Relaxed structures: HfTaIr6

In HfTaIr6, every Ta atom was replaced by Ti, V, Fe or Nb. Each began in the structure of HfTaIr6, and the atoms and the lattice relaxed within its symmetry.

HfTiIr6 (Fm-3m), relaxed in PBEsol (VASP):
{"group": "Fm-3m", "cell": {"a": 7.759}, "sites": [["Hf", "4a", 0, 0, 0], ["Ir", "24d", 0, 0.25, 0.25], ["Ti", "4b", 0, 0, 0.5]]}

HfVIr6 (Fm-3m), relaxed in PBEsol (VASP):
{"group": "Fm-3m", "cell": {"a": 7.721}, "sites": [["Hf", "4a", 0, 0, 0], ["Ir", "24d", 0, 0.25, 0.25], ["V", "4b", 0, 0, 0.5]]}

HfFeIr6 (Fm-3m), spin-polarized, not the ground state, relaxed in PBEsol (VASP):
{"group": "Fm-3m", "cell": {"a": 7.709}, "sites": [["Fe", "4b", 0, 0, 0.5], ["Hf", "4a", 0, 0, 0], ["Ir", "24d", 0, 0.25, 0.25]]}

HfNbIr6 (Fm-3m), relaxed in PBEsol (VASP):
{"group": "Fm-3m", "cell": {"a": 7.801}, "sites": [["Hf", "4a", 0, 0, 0], ["Ir", "24d", 0, 0.25, 0.25], ["Nb", "4b", 0, 0, 0.5]]}

HfFeIr6 (Fm-3m), held on the lattice of HfTaIr6, spin-polarized, relaxed in r2SCAN (VASP):
{"group": "Fm-3m", "cell": {"a": 7.844}, "sites": [["Fe", "4b", 0, 0, 0.5], ["Hf", "4a", 0, 0, 0], ["Ir", "24d", 0, 0.25, 0.25]]}

HfFeIr6 (Fm-3m), held on the lattice of HfTaIr6, spin-polarized, relaxed in PBEsol (VASP):
{"group": "Fm-3m", "cell": {"a": 7.803}, "sites": [["Fe", "4b", 0, 0, 0.5], ["Hf", "4a", 0, 0, 0], ["Ir", "24d", 0, 0.25, 0.25]]}
